Na4Ag2I5Cl (C2/m)

Na4Ag2I5Cl was derived from Na2AgCl3 (Immm) by replacing 83.3% of the Cl by I in an ordered pattern.

How was it computed?
The geometry is from PBEsol (VASP, 450 eV cutoff) under symmetry constraints. Single-point runs followed with the hybrid HSE06 (VASP). Values from the machine-learned potential MACE-MPA-0 follow a separate relaxation.

Computing times, on virtual CPUs of a shared Intel Xeon server
Method | k-points | One run
PBEsol (VASP) | 5×5×4 | 4.6 min on 2 CPUs
HSE06 (VASP) | 3×3×3 | 4.1 min on 16 CPUs
MACE-MPA-0 | n/a | under 1 s on 1 CPU
One run is the wall time to compute the 12-atom cell from scratch, at fixed geometry with those k-points, plus any analysis of its bands, orbitals and charges, which differs between methods.

Spin-orbit coupling is left out of the properties listed below, though the crystal holds I. The formation energy's elemental references include the I2 molecule.

Where are the atoms?
The crystal is monoclinic (C2/m). Its primitive cell in fractional coordinates:
a, b, c = 7.514, 7.514, 7.704 Å; α, β, γ = 101.12°, 78.88°, 61.61°
Na 0.1817 0.1246 0.4752
Na 0.6246 0.6817 0.0248
Na 0.3183 0.3754 0.0248
Na 0.8754 0.8183 0.4752
I 0.75 0.25 0.75
I 0.0907 0.5907 0.75
I 0.5969 0.0969 0.25
I 0.4093 0.9093 0.75
I 0.9031 0.4031 0.25
Cl 0.25 0.75 0.25
Ag 0.9892 0.0108 0.9741
Ag 0.5108 0.4892 0.5259

What does the calculation predict?
Property | Method and value
Band gap (eV) | PBEsol gives 2.02, HSE06 gives 3.26
Formation energy (eV/atom) | PBEsol gives −1.080, MACE-MPA-0 gives −1.099
Volume per atom (Å³) | PBEsol gives 29.55, MACE-MPA-0 gives 31.82
Bulk modulus (GPa) | PBEsol gives 21, MACE-MPA-0 gives 18

In PBEsol the gap is indirect; the valence edge is mainly I p and Ag d; the conduction edge is mainly Ag s and I s.

What is known of its stability?
At 0 K, PBEsol finds it unstable, with imaginary vibration at the zone centre (down to 32i cm⁻¹).